Computed properties of Co2Ir2NiCu3 (P1)

This crystal was built from Co4NiCu3 (P2; itself made from Co by substitution) by making a 2 + 2 superlattice of Co and Ir (100) planes (on the ordered crystal's own axes).

How was it computed?
The geometry is from PBE (420 eV cutoff). Values from the machine-learned potential MACE-MPA-0 follow a separate relaxation.

Computing times, on virtual CPUs of a shared Intel Xeon (Granite Rapids) server
Method | k-points | One run
PBE | 7×6×4 | 4.4 min on 16 CPUs
MACE-MPA-0 | n/a | under 1 s on 1 CPU
One run is the wall time to compute the 16-atom cell from scratch, at fixed geometry with those k-points, plus any analysis of its bands, orbitals and charges, which differs between methods.

The spins were started parallel, and another order may lie lower. The k-mesh alone can make changes of about 3% in the density of states, so its trend here is hardly resolved.

What does the calculation predict?
Property | Method and value
Formation energy (eV/atom) | PBE gives 0.120, MACE-MPA-0 gives 0.119
Spin moment per atom (μB) | PBE gives 0.55
Volume per atom (Å³) | PBE gives 12.40, MACE-MPA-0 gives 12.38
Bulk modulus (GPa) | MACE-MPA-0 gives 196

It has no band gap in PBE, and the states at the Fermi level are mainly Co d and Ir d.

What is known of its stability?
At 0 K, MACE-MPA-0 finds no imaginary vibration in a supercell of 64 atoms. In PBE it is unstable against its elements.

Where are the atoms?
The crystal is triclinic (P1). Its primitive cell in POSCAR format:
Co2Ir2NiCu3
1.0
-0.0017 -4.5044 0.0084
-5.2087 -0.002 0.0019
0.0026 -1.5116 -8.4559
Ir Co Ni Cu
4 4 2 6
Direct
0.0031 0.9827 0.0081
0.7541 0.0086 0.7399
0.4989 0.7559 0.0056
0.756 0.5045 0.7448
0.4948 0.9788 0.4927
0.2447 0.9987 0.2593
0.0045 0.7604 0.4933
0.2446 0.5115 0.2558
0.2545 0.7555 0.7436
0.7431 0.7506 0.2563
0.0021 0.4827 0.0062
0.4979 0.4932 0.4948
0.4981 0.2574 0.0077
0.0048 0.2553 0.4916
0.2542 0.2543 0.7452
0.7445 0.25 0.2552